Relaxed structures: CaRh2O4

A uniaxial stress strained CaRh2O4 along [111]. Positive strain is tensile. The atoms and the rest of the lattice relaxed, so that the only stress is the imposed one.

CaRh2O4 (Fd-3m), relaxed in PBE (GPAW):
{"group": "Fd-3m", "origin": 2, "cell": {"a": 8.977}, "sites": [["Ca", "8a", 0.125, 0.125, 0.125], ["O", "32e", 0.0191, 0.0191, 0.7309], ["Rh", "16d", 0, 0, 0.5]]}

CaRh2O4 (Fd-3m), +1.5% uniaxial strain along [111], relaxed in PBE (GPAW):
{"group": "R-3m", "cell": {"a": 6.316, "c": 15.782}, "sites": [["Ca", "6c", 0, 0, 0.3741], ["O", "6c", 0, 0, 0.231], ["O", "18h", 0.0512, 0.5256, 0.7564], ["Rh", "3a", 0, 0, 0], ["Rh", "9d", 0, 0.5, 0.5]]}

CaRh2O4 (Fd-3m), +3% uniaxial strain along [111], relaxed in PBE (GPAW):
{"group": "R-3m", "cell": {"a": 6.285, "c": 16.015}, "sites": [["Ca", "6c", 0, 0, 0.3731], ["O", "6c", 0, 0, 0.231], ["O", "18h", 0.0514, 0.5257, 0.7564], ["Rh", "3a", 0, 0, 0], ["Rh", "9d", 0, 0.5, 0.5]]}

CaRh2O4 (Fd-3m), +4.5% uniaxial strain along [111], relaxed in PBE (GPAW):
{"group": "R-3m", "cell": {"a": 6.254, "c": 16.248}, "sites": [["Ca", "6c", 0, 0, 0.1277], ["O", "6c", 0, 0, 0.2691], ["O", "18h", 0.0515, 0.5258, 0.2565], ["Rh", "3b", 0, 0, 0.5], ["Rh", "9e", 0, 0.5, 0]]}

CaRh2O4 (Fd-3m), +4.5% uniaxial strain along [111], other dimensions held, relaxed in PBE (GPAW):
{"group": "R-3m", "cell": {"a": 6.348, "c": 16.248}, "sites": [["Ca", "6c", 0, 0, 0.1267], ["O", "6c", 0, 0, 0.2698], ["O", "18h", 0.053, 0.5265, 0.2567], ["Rh", "3b", 0, 0, 0.5], ["Rh", "9e", 0, 0.5, 0]]}
